Relaxed structures: CeFeSi

The outermost plane of Si on both faces of a (100) film of CeFeSi was replaced by Al, Ga or Sn. The film has 12 atoms in its cell. They relaxed, at the in-plane lattice that an earlier step gave it.

A (100) film of CeFeSi, about 8 Å thick (on the ordered crystal's own axes), relaxed in PBEsol (VASP):
12
Lattice="3.9924 0 0 0 6.5683 0 0 0 18.9885" pbc="T T F"
Si 1.996 1.247 6.374
Ce 1.996 4.96 6.386
Fe 0 0.151 6.749
Ce 0 2.056 8.333
Fe 1.996 6.534 8.489
Si 0 5.313 8.583
Si 1.996 1.255 10.405
Fe 0 0.034 10.5
Ce 1.996 4.513 10.656
Fe 1.996 6.417 12.24
Ce 0 1.608 12.603
Si 0 5.321 12.615

A (100) film of CeFeSi, about 8 Å thick (on the ordered crystal's own axes), with Al for the outermost Si, relaxed in PBEsol (VASP):
12
Lattice="3.9924 0 0 0 6.5683 0 0 0 19.2408" pbc="T T F"
Al 1.996 1.343 6.235
Ce 1.996 4.974 6.507
Fe 0 0.017 6.79
Ce 0 2.004 8.464
Fe 1.996 6.555 8.6
Si 0 5.314 8.715
Si 1.996 1.255 10.526
Fe 0 0.014 10.64
Ce 1.996 4.565 10.776
Fe 1.996 6.552 12.451
Ce 0 1.594 12.734
Al 0 5.226 13.006

A (100) film of CeFeSi, about 8 Å thick (on the ordered crystal's own axes), with Sn for the outermost Si, relaxed in PBEsol (VASP):
12
Lattice="3.9924 0 0 0 6.5683 0 0 0 19.2408" pbc="T T F"
Sn 1.996 1.457 6.145
Ce 1.996 4.958 6.461
Fe 0 6.53 6.778
Ce 0 2.036 8.529
Fe 1.996 6.561 8.585
Si 0 5.321 8.712
Si 1.996 1.247 10.528
Fe 0 0.007 10.656
Ce 1.996 4.533 10.712
Fe 1.996 0.038 12.462
Ce 0 1.61 12.78
Sn 0 5.112 13.096
